Relaxed structures: ZrTiSi2

Films of ZrTiSi2 with (010) faces were cut to different thicknesses. Each has the bulk's composition, and bare surfaces. Indices refer to the conventional cell of the ordered crystal (P21/m). The in-plane lattice was held at the bulk's, and all atoms relaxed.

The (010) surface of ZrTiSi2 (P21/m), 3.7 Å film, relaxed in LDA (GPAW):
8
Lattice="6.6845 0.0023 0 -0.1146 5.101 0 0 0 14.8365" pbc="T T F"
Si 0.06 3.114 6.386
Si 3.582 4.6 6.393
Zr 1.173 0.61 6.482
Ti 4.462 1.96 6.889
Ti 2.108 3.143 7.947
Si 2.988 0.503 8.443
Zr 5.396 4.493 8.355
Si 6.51 1.989 8.451

The (010) surface of ZrTiSi2 (P21/m), 5.5 Å film, relaxed in LDA (GPAW):
12
Lattice="6.6845 0.0023 0 -0.1146 5.101 0 0 0 16.6729" pbc="T T F"
Si 0.188 3.126 6.406
Si 3.503 4.504 6.409
Zr 1.183 0.605 6.526
Ti 4.469 1.981 6.774
Si 3.036 0.686 8.336
Si 6.413 1.856 8.336
Ti 2.134 3.128 8.336
Zr 5.407 4.47 8.336
Ti 4.469 1.981 9.899
Zr 1.183 0.605 10.147
Si 0.188 3.126 10.267
Si 3.503 4.504 10.264

The (010) surface of ZrTiSi2 (P21/m), 7.3 Å film, relaxed in LDA (GPAW):
16
Lattice="6.6845 0.0023 0 -0.1146 5.101 0 0 0 18.5094" pbc="T T F"
Si 0.16 3.106 6.423
Si 3.479 4.578 6.429
Zr 1.154 0.608 6.578
Ti 4.438 2.011 6.739
Ti 2.079 3.183 8.27
Zr 5.385 4.46 8.301
Si 3.063 0.761 8.363
Si 6.327 1.856 8.35
Si 3.507 4.342 10.147
Zr 1.185 0.643 10.208
Ti 4.49 1.92 10.239
Si 0.243 3.247 10.159
Ti 2.132 3.092 11.77
Zr 5.416 4.496 11.931
Si 3.091 0.525 12.08
Si 6.41 1.997 12.086
